Relaxed structures: Sc4InN5

The amount of Hf in Sc4InN5 was varied, by putting it in place of one Sc atom (site 1 of 2) in cells of 30 and 10 atoms. In each cell the atoms and the lattice relaxed.

Sc4InN5 (R-3m), relaxed in BLYP (SIESTA):
{"group": "R-3m", "cell": {"a": 3.267, "c": 39.752}, "sites": [["In", "3b", 0, 0, 0.5], ["N", "3a", 0, 0, 0], ["N", "6c", 0, 0, 0.2026], ["N", "6c", 0, 0, 0.3993], ["Sc", "6c", 0, 0, 0.0991], ["Sc", "6c", 0, 0, 0.3004]]}

Hf substituting for Sc (site 1 of 2) in Sc4InN5 (R-3m), 8.33% Hf, relaxed in r2SCAN (VASP):
30
Lattice="-4.8247 2.7856 0.0001 0.0003 5.5716 0 1.6084 -0.9286 -13.0603" pbc="T T T"
N 1.577 -0.911 -13.035
N 0.001 1.823 -13.035
N -1.578 4.659 -13.035
Hf 0 0 -11.771
Sc -1.608 2.785 -11.77
Sc -3.216 5.572 -11.77
N -1.577 0.911 -10.481
N -3.246 3.698 -10.482
N 0 3.748 -10.482
Sc -3.213 1.855 -9.153
Sc -0.001 1.862 -9.154
Sc -1.613 4.641 -9.154
N 0 0 -7.911
N -1.607 2.786 -7.915
N -3.216 5.571 -7.915
In -1.607 0.928 -6.521
In -3.218 3.714 -6.521
In 0 3.716 -6.521
N -3.217 1.857 -5.162
N 0 1.858 -5.161
N -1.609 4.643 -5.161
Sc -0.001 0.001 -3.89
Sc -1.608 2.783 -3.891
Sc -3.214 5.572 -3.891
N -1.609 0.929 -2.596
N -3.216 3.715 -2.592
N 0 3.714 -2.592
Sc -3.222 1.86 -1.311
Sc 0.006 1.86 -1.311
Sc -1.607 4.636 -1.311

Hf substituting for Sc (site 1 of 2) in Sc4InN5 (R-3m), 8.33% Hf, relaxed in PBEsol (VASP):
30
Lattice="-4.7931 2.7673 0.0002 0.0004 5.5353 0.0001 1.5981 -0.9227 -12.9647" pbc="T T T"
N 1.572 -0.908 -12.944
N 0.001 1.817 -12.944
N -1.572 4.626 -12.943
Hf 0 0 -11.686
Sc -1.598 2.767 -11.686
Sc -3.195 5.535 -11.686
N -1.571 0.907 -10.405
N -3.22 3.676 -10.406
N 0 3.718 -10.406
Sc -3.191 1.842 -9.089
Sc 0 1.85 -9.091
Sc -1.602 4.61 -9.09
N 0.001 0 -7.864
N -1.596 2.767 -7.867
N -3.194 5.534 -7.867
In -1.596 0.922 -6.473
In -3.196 3.689 -6.473
In 0 3.691 -6.473
N -3.196 1.845 -5.113
N 0 1.846 -5.111
N -1.598 4.612 -5.111
Sc -0.001 0.001 -3.857
Sc -1.597 2.765 -3.858
Sc -3.193 5.536 -3.858
N -1.598 0.923 -2.574
N -3.195 3.691 -2.57
N 0 3.69 -2.57
Sc -3.201 1.848 -1.3
Sc 0.006 1.848 -1.3
Sc -1.597 4.606 -1.3

Hf substituting for Sc (site 1 of 2) in Sc4InN5 (R-3m), 8.33% Hf, relaxed in BLYP (SIESTA):
30
Lattice="-4.8992 2.8286 0.0002 0.0003 5.6577 0.0001 1.6335 -0.9431 -13.2704" pbc="T T T"
N 1.606 -0.927 -13.249
N 0.001 1.856 -13.249
N -1.606 4.729 -13.249
Hf 0 0 -11.967
Sc -1.633 2.829 -11.965
Sc -3.266 5.658 -11.965
N -1.605 0.927 -10.66
N -3.291 3.757 -10.661
N 0 3.801 -10.661
Sc -3.262 1.883 -9.314
Sc 0 1.891 -9.316
Sc -1.638 4.713 -9.315
N 0.001 0 -8.072
N -1.632 2.828 -8.079
N -3.265 5.657 -8.078
In -1.632 0.942 -6.625
In -3.267 3.771 -6.624
In 0 3.773 -6.624
N -3.266 1.886 -5.209
N 0 1.887 -5.208
N -1.634 4.714 -5.208
Sc -0.001 0.001 -3.934
Sc -1.632 2.825 -3.935
Sc -3.263 5.659 -3.935
N -1.634 0.943 -2.628
N -3.266 3.772 -2.621
N 0 3.772 -2.621
Sc -3.272 1.889 -1.328
Sc 0.007 1.889 -1.328
Sc -1.632 4.707 -1.328

Hf substituting for Sc (site 1 of 2) in Sc4InN5 (R-3m), 25% Hf, relaxed in r2SCAN (VASP):
10
Lattice="-1.6072 2.7838 0 -3.2144 0 0 0 -1.8559 13.072" pbc="T T T"
N -3.214 0 0.038
Hf -1.607 0.928 1.286
N -3.214 1.856 2.562
Sc -3.214 0 3.916
N -1.607 0.928 5.146
In -1.607 -0.928 6.556
N -3.214 0 7.903
Sc -1.607 0.928 9.189
N -1.607 -0.928 10.471
Sc -3.214 0 11.757

Hf substituting for Sc (site 1 of 2) in Sc4InN5 (R-3m), 25% Hf, relaxed in PBEsol (VASP):
10
Lattice="-1.5976 2.7671 0 -3.1952 0 0 0 -1.8447 12.9806" pbc="T T T"
N -3.195 0 0.027
Hf -1.598 0.922 1.275
N -3.195 1.845 2.549
Sc -3.195 0 3.887
N -1.598 0.922 5.101
In -1.598 -0.922 6.511
N -3.195 0 7.86
Sc -1.598 0.922 9.129
N -1.598 -0.922 10.399
Sc -3.195 0 11.674

Hf substituting for Sc (site 1 of 2) in Sc4InN5 (R-3m), 25% Hf, relaxed in BLYP (SIESTA):
10
Lattice="-1.634 2.8302 0 -3.268 0 0 0 -1.8868 13.2973" pbc="T T T"
N -3.268 0 0.028
Hf -1.634 0.943 1.301
N -3.268 1.887 2.602
Sc -3.268 0 3.976
N -1.634 0.943 5.199
In -1.634 -0.943 6.674
N -3.268 0 8.075
Sc -1.634 0.943 9.366
N -1.634 -0.943 10.66
Sc -3.268 0 11.957
